Relaxed structures: NaLiAs2F12

Hydrostatic pressure was applied to NaLiAs2F12. The atoms and the lattice relaxed at each pressure.

NaLiAs2F12 (R-3m), at 1.5 GPa, relaxed in PBE (VASP):
{"group": "R-3m", "cell": {"a": 5.448, "c": 27.626}, "sites": [["As", "6c", 0, 0, 0.256], ["F", "18h", 0.0267, 0.5133, 0.374], ["F", "18h", 0.0291, 0.5146, 0.8855], ["Li", "3a", 0, 0, 0], ["Na", "3b", 0, 0, 0.5]]}

NaLiAs2F12 (R-3m), at 3 GPa, relaxed in PBE (VASP):
{"group": "R-3m", "cell": {"a": 5.373, "c": 27.362}, "sites": [["As", "6c", 0, 0, 0.2559], ["F", "18h", 0.0232, 0.5116, 0.3738], ["F", "18h", 0.0259, 0.5129, 0.8852], ["Li", "3a", 0, 0, 0], ["Na", "3b", 0, 0, 0.5]]}

NaLiAs2F12 (R-3m), at 4.5 GPa, relaxed in PBE (VASP):
{"group": "R-3m", "cell": {"a": 5.313, "c": 27.152}, "sites": [["As", "6c", 0, 0, 0.256], ["F", "18h", 0.0205, 0.5102, 0.3736], ["F", "18h", 0.0232, 0.5116, 0.885], ["Li", "3a", 0, 0, 0], ["Na", "3b", 0, 0, 0.5]]}

NaLiAs2F12 (R-3m), at 6 GPa, relaxed in PBE (VASP):
{"group": "R-3m", "cell": {"a": 5.262, "c": 26.975}, "sites": [["As", "6c", 0, 0, 0.256], ["F", "18h", 0.0182, 0.5091, 0.3734], ["F", "18h", 0.0211, 0.5105, 0.8849], ["Li", "3a", 0, 0, 0], ["Na", "3b", 0, 0, 0.5]]}
